Relaxed structures: Ti2TaNbB8

Biaxial strain was applied to Ti2TaNbB8 in the (100) plane. Positive strain is tensile. Indices refer to the conventional cell of the ordered crystal (Pmmm). On the hexagonal axes of the simpler crystal in which Nb and Ta aren't told apart, (100) is of the type {11-20}. The atoms and the rest of the lattice relaxed, so that the only stress is the imposed one.

Ti2TaNbB8 (Pmmm), -1.5% biaxial strain in the (100) plane, relaxed in PBEsol (VASP):
{"group": "Pmmm", "cell": {"a": 3.075, "b": 5.217, "c": 6.363}, "sites": [["B", "4u", 0, 0.3333, 0.2584], ["B", "4v", 0.5, 0.1671, 0.2584], ["Nb", "1a", 0, 0, 0], ["Ta", "1f", 0.5, 0.5, 0], ["Ti", "1c", 0, 0, 0.5], ["Ti", "1h", 0.5, 0.5, 0.5]]}

Ti2TaNbB8 (Pmmm), +1.5% biaxial strain in the (100) plane, relaxed in PBEsol (VASP):
{"group": "Pmmm", "cell": {"a": 3.04, "b": 5.376, "c": 6.557}, "sites": [["B", "4u", 0, 0.3338, 0.2573], ["B", "4v", 0.5, 0.1667, 0.2573], ["Nb", "1a", 0, 0, 0], ["Ta", "1f", 0.5, 0.5, 0], ["Ti", "1c", 0, 0, 0.5], ["Ti", "1h", 0.5, 0.5, 0.5]]}

Ti2TaNbB8 (Pmmm), +3% biaxial strain in the (100) plane, relaxed in PBEsol (VASP):
{"group": "Pmmm", "cell": {"a": 3.023, "b": 5.456, "c": 6.654}, "sites": [["B", "4u", 0, 0.334, 0.2566], ["B", "4v", 0.5, 0.1666, 0.2567], ["Nb", "1a", 0, 0, 0], ["Ta", "1f", 0.5, 0.5, 0], ["Ti", "1c", 0, 0, 0.5], ["Ti", "1h", 0.5, 0.5, 0.5]]}

Ti2TaNbB8 (Pmmm), +3% biaxial strain in the (100) plane, other dimensions held, relaxed in PBEsol (VASP):
{"group": "Pmmm", "cell": {"a": 3.057, "b": 5.456, "c": 6.654}, "sites": [["B", "4u", 0, 0.3339, 0.2565], ["B", "4v", 0.5, 0.1668, 0.2565], ["Nb", "1a", 0, 0, 0], ["Ta", "1f", 0.5, 0.5, 0], ["Ti", "1c", 0, 0, 0.5], ["Ti", "1h", 0.5, 0.5, 0.5]]}
